Relaxed structures: CaMn2Sb2

Biaxial strain was applied to CaMn2Sb2 in the (0001) plane. Positive strain is tensile. Indices refer to the conventional cell of the ordered crystal (P-3m1). The atoms and the rest of the lattice relaxed, so that the only stress is the imposed one.

CaMn2Sb2 (P-3m1), +1% biaxial strain in the (0001) plane, spin-polarized, not the ground state, relaxed in PBEsol (VASP):
{"group": "P-3m1", "cell": {"a": 4.216, "c": 7.518}, "sites": [["Ca", "1a", 0, 0, 0], ["Mn", "2d", "1/3", "2/3", 0.3921], ["Sb", "2d", "1/3", "2/3", 0.7364]]}

CaMn2Sb2 (P-3m1), +2% biaxial strain in the (0001) plane, spin-polarized, not the ground state, relaxed in PBEsol (VASP):
{"group": "P-3m1", "cell": {"a": 4.258, "c": 7.427}, "sites": [["Ca", "1a", 0, 0, 0], ["Mn", "2d", "1/3", "2/3", 0.3888], ["Sb", "2d", "1/3", "2/3", 0.7364]]}

CaMn2Sb2 (P-3m1), +3% biaxial strain in the (0001) plane, spin-polarized, not the ground state, relaxed in PBEsol (VASP):
{"group": "P-3m1", "cell": {"a": 4.299, "c": 7.36}, "sites": [["Ca", "1a", 0, 0, 0], ["Mn", "2d", "1/3", "2/3", 0.3859], ["Sb", "2d", "1/3", "2/3", 0.7367]]}

CaMn2Sb2 (P-3m1), +3% biaxial strain in the (0001) plane, other dimensions held, spin-polarized, not the ground state, relaxed in PBEsol (VASP):
{"group": "P-3m1", "cell": {"a": 4.299, "c": 7.598}, "sites": [["Ca", "1a", 0, 0, 0], ["Mn", "2d", "1/3", "2/3", 0.3907], ["Sb", "2d", "1/3", "2/3", 0.7372]]}
